Relaxed structures: Pb5HgSe6

In Pb5HgSe6, every Hg atom was replaced by Mg, Zn or Cd. Each began in the structure of Pb5HgSe6, and the atoms and the lattice relaxed within its symmetry.

Pb5MgSe6 (C2/m), relaxed in PBEsol (VASP):
{"group": "C2/m", "cell": {"a": 7.372, "b": 12.721, "c": 7.368, "beta": 109.49}, "sites": [["Mg", "2d", 0, 0.5, 0.5], ["Pb", "2a", 0, 0, 0], ["Pb", "4g", 0, 0.3322, 0], ["Pb", "4h", 0, 0.1673, 0.5], ["Se", "4i", 0.2317, 0.5, 0.2562], ["Se", "8j", 0.2328, 0.3448, 0.7337]]}

Pb5MgSe6 (C2/m), relaxed in r2SCAN (VASP):
{"group": "C2/m", "cell": {"a": 7.465, "b": 12.855, "c": 7.448, "beta": 109.47}, "sites": [["Mg", "2d", 0, 0.5, 0.5], ["Pb", "2a", 0, 0, 0], ["Pb", "4g", 0, 0.3348, 0], ["Pb", "4h", 0, 0.169, 0.5], ["Se", "4i", 0.2313, 0.5, 0.255], ["Se", "8j", 0.231, 0.346, 0.7317]]}

Pb5ZnSe6 (C2/m), unstable to distortion according to a learned potential, relaxed in HSE06 (VASP):
{"group": "C2/m", "cell": {"a": 7.449, "b": 12.71, "c": 7.466, "beta": 109.69}, "sites": [["Pb", "2a", 0, 0, 0], ["Pb", "4g", 0, 0.3364, 0], ["Pb", "4h", 0, 0.1696, 0.5], ["Se", "4i", 0.2331, 0.5, 0.2468], ["Se", "8j", 0.2221, 0.3507, 0.723], ["Zn", "2d", 0, 0.5, 0.5]]}

Pb5ZnSe6 (C2/m), unstable to distortion according to a learned potential, relaxed in PBEsol (VASP):
{"group": "C2/m", "cell": {"a": 7.345, "b": 12.587, "c": 7.363, "beta": 109.61}, "sites": [["Pb", "2a", 0, 0, 0], ["Pb", "4g", 0, 0.3309, 0], ["Pb", "4h", 0, 0.1666, 0.5], ["Se", "4i", 0.2286, 0.5, 0.252], ["Se", "8j", 0.2235, 0.35, 0.7248], ["Zn", "2d", 0, 0.5, 0.5]]}

Pb5CdSe6 (C2/m), relaxed in HSE06 (VASP):
{"group": "C2/m", "cell": {"a": 7.475, "b": 12.893, "c": 7.487, "beta": 109.6}, "sites": [["Cd", "2d", 0, 0.5, 0.5], ["Pb", "2a", 0, 0, 0], ["Pb", "4g", 0, 0.3352, 0], ["Pb", "4h", 0, 0.1685, 0.5], ["Se", "4i", 0.2372, 0.5, 0.2506], ["Se", "8j", 0.2361, 0.3423, 0.7368]]}
